Crystal record: Ga6P4SbAs (Cm)

This crystal was derived from Al3P2As (Imm2; itself made from AlP by substitution) by replacing 50% of the As by Sb in an ordered pattern, then replacing Al by Ga.

The geometry is from PBEsol (VASP, 450 eV cutoff) under symmetry constraints. Single-point runs followed with the hybrid HSE06@PBE (GPAW). Values from the machine-learned potential MACE-MPA-0+D3(BJ) follow a separate relaxation.

Computing times, on virtual CPUs of a shared server
Method | k-points | One run
PBEsol (VASP) | 4×4×4 | not given
mBJ (VASP) | 4×4×4 | not given
HSE06@PBE (GPAW) | 2×3×3 | 2 min on 2 CPUs
MACE-MPA-0+D3(BJ) | n/a | under 1 s on 1 CPU
One run is the wall time to compute the 12-atom cell from scratch, at fixed geometry with those k-points, plus any analysis of its bands, orbitals and charges, which differs between methods.

The formation energy's elemental references include orthorhombic P.

{"space_group": "Cm (No. 8)", "abc_angstrom": [6.835, 11.838, 6.834], "angles": [90, 109.46, 90], "sites": [["Ga", "4b", 0.4906, 0.3193, 0.5073], ["Ga", "4b", 0.4972, 0.1709, 0.0041], ["Ga", "2a", 0.5227, 0, 0.4991], ["Ga", "2a", 0.002, 0, 0.9775], ["P", "4b", 0.1253, 0.3333, 0.3748], ["P", "4b", 0.125, 0.1698, 0.8744], ["Sb", "2a", 0.124, 0, 0.3766], ["As", "2a", 0.625, 0, 0.8756]]}

Band gap (eV): PBEsol gives 0.74, HSE06@PBE gives 1.53
Formation energy (eV/atom): PBEsol gives −0.316, MACE-MPA-0+D3(BJ) gives −0.337
Volume per atom (Å³): PBEsol gives 21.72, MACE-MPA-0+D3(BJ) gives 21.86
Bulk modulus (GPa): MACE-MPA-0+D3(BJ) gives 79

In PBEsol the gap is direct; the valence edge is mainly P p, Sb p and As p; the conduction edge is mainly Ga s and P s. The tight-binding model GFN1-xTB disagrees on the volume per atom, giving 23.63 Å³.

At 0 K, MACE-MPA-0+D3(BJ) finds no imaginary vibration at the zone centre.